Crystal record: CrVO3F (Cmcm)

The starting structure is that of V2O3F (Cmcm), with the V on one of its sites replaced by Cr.

VASP relaxed the atoms and the lattice in PBE+U, with PBE PAW potentials (O, F, V_pv, Cr_pv), a 520 eV cutoff, Gaussian smearing of 0.05 eV, U = 3.25 eV on V d, U = 3.7 eV on Cr d and 5×5×2 k-points along the computed cell's own vectors. r2SCAN was run once at that geometry, with no U, from the same starting spins. Its potential for Cr has the 3p shell in the core. The spins are collinear and spin–orbit coupling is left out, so no moment has an orbital part. An atom's moment is the part within a sphere round it, so the atoms' moments needn't add up to the cell's. In a test, such moments on V to Ni lay typically 0.2 to 0.4 μB from measured ordered moments. In a test, a search of spin orders like the one below ended with antiparallel spins for three in four known antiferromagnets, and with parallel ones for seven in eight ferromagnets.

Computing times, on virtual CPUs of a shared Intel Xeon server
Method | k-points | Work | Runs | Total CPU time
PBE+U (VASP) | 5×5×2 | 1 cell of 24 atoms, relaxed | 4 | 3.4 h
r2SCAN (VASP) | 5×5×2 | 1 cell of 24 atoms, fixed geometry | 1 | 1.9 h
A total includes any relaxation, mostly from another method's geometry, and further runs for band edges, spin states, other properties or references, whose cells and meshes can differ.

The PBE+U formation energy is against the pure elements, each relaxed by the same method but with no U on V or Cr. It includes the fitted corrections of Wang et al. (2021) that the Materials Project uses: −0.687 eV for each O, −0.462 eV for each F, −1.700 eV for each V and −1.999 eV for each Cr. In a test on known compounds, such values lay typically 0.05 eV per atom from measured enthalpies, and over 0.18 in one case of ten. It doesn't show whether the crystal is stable against other compounds.

Property | Method and value
Net spin moment of the 24-atom cell | PBE+U gives 16.00 μB, r2SCAN gives 16.00 μB
Formation energy | PBE+U gives −2.557 eV/atom
Volume | PBE+U gives 10.75 Å³ per atom

In PBE+U the state given has parallel spins, and a gap at the computed k-points. Its spins started with sizes of 3 μB on V and 4 μB on Cr. The crystal was first relaxed from a start with parallel spins, and two other patterns of signs were then tried at that geometry. The first state is the one given. The nearest other had antiparallel spins that cancel, and lay 32 meV per atom of Cr or V above it. An order that wasn't tried may lie lower. The relaxation kept the symmetry of the atoms and their starting spins. Any distortions of under 0.02 Å were then averaged out.

The crystal is orthorhombic (Cmcm). Its 24-atom cell in extended XYZ format, in Å:
24
Lattice="3.1398 -3.3458 0 3.1398 3.3458 0 0 0 12.2833" pbc="T T T"
O 3.14 -1.271 4.605
O 3.14 -1.271 1.537
O 4.989 0 6.142
O 4.993 -0.062 9.212
O 4.989 0 0
O 4.993 0.062 3.071
O 1.29 0 6.142
O 1.286 -0.062 9.212
O 1.29 0 0
O 1.286 0.062 3.071
O 3.14 1.271 7.678
O 3.14 1.271 10.747
F 3.14 -1.344 7.649
F 3.14 -1.344 10.775
F 3.14 1.344 1.508
F 3.14 1.344 4.634
V 3.14 0 6.142
V 3.14 0.194 9.212
V 3.14 0 0
V 3.14 -0.194 3.071
Cr 3.14 3.236 7.681
Cr 3.14 -3.236 1.539
Cr 3.14 -3.236 4.602
Cr 3.14 3.236 10.744

Spin moments in μB, in the same order of atoms:
PBE+U: −0.07 −0.07 −0.09 −0.07 −0.09 −0.07 −0.09 −0.07 −0.09 −0.07 −0.07 −0.07 0.00 0.00 0.00 0.00 1.18 1.16 1.18 1.16 2.94 2.94 2.94 2.94
r2SCAN: −0.08 −0.08 −0.09 −0.06 −0.09 −0.06 −0.09 −0.06 −0.09 −0.06 −0.08 −0.08 0.01 0.01 0.01 0.01 1.24 1.18 1.24 1.18 2.87 2.87 2.87 2.87